Computed properties of NiCuO4 (Imma)

The starting structure is that of CuO2 (Fd-3m), with 1/2 of the Cu replaced by Ni in one ordered arrangement.

Method
Structure relaxed by PBEsol in a DFT program. Also run on that structure: r2SCAN. Relaxed separately: the machine-learned potential CHGNet 0.3.0.

Computing times, on virtual CPUs of a shared Intel Xeon (Granite Rapids) server
Method | k-points | One run
PBEsol | 7×7×7 | 61 s on 8 CPUs
r2SCAN | 7×7×7 | 3.1 min on 2 CPUs
CHGNet 0.3.0 | n/a | under 1 s on 1 CPU
One run is the wall time to compute the 12-atom cell from scratch, at fixed geometry with those k-points, plus any analysis of its bands, orbitals and charges, which differs between methods.

PBEsol often misses the gap of magnetic compounds like this one. The spins were started parallel, and another order may lie lower.

Structure
The crystal is orthorhombic (Imma). Its primitive cell in fractional coordinates:
a, b, c = 5.666, 5.666, 5.666 Å; α, β, γ = 121.81°, 119.44°, 88.93°
O 0.7722 0.295 0.5228
O 0.7788 0.7437 0.5351
O 0.2278 0.705 0.4772
O 0.7914 0.2563 0.0351
O 0.2212 0.2563 0.4649
O 0.2278 0.2506 0.0228
O 0.2086 0.7437 0.9649
O 0.7722 0.7494 0.9772
Ni 0 0.5 0.5
Ni 0 0 0
Cu 0 0.5 0
Cu 0.5 0.5 0.5

Properties
Formation energy (eV/atom): PBEsol gives −0.434
Spin moment per atom (μB): PBEsol gives 0.11, r2SCAN gives 0.17
Volume per atom (Å³): PBEsol gives 10.61, CHGNet 0.3.0 gives 11.28
Bulk modulus (GPa): CHGNet 0.3.0 gives 62

It has no band gap in PBEsol, and the states at the Fermi level are mainly O p and Cu d. The hybrid HSE06 in a DFT program has no result, as its electronic state failed the program's own checks.

Stability
At 0 K, CHGNet 0.3.0 finds no imaginary vibration at the zone centre.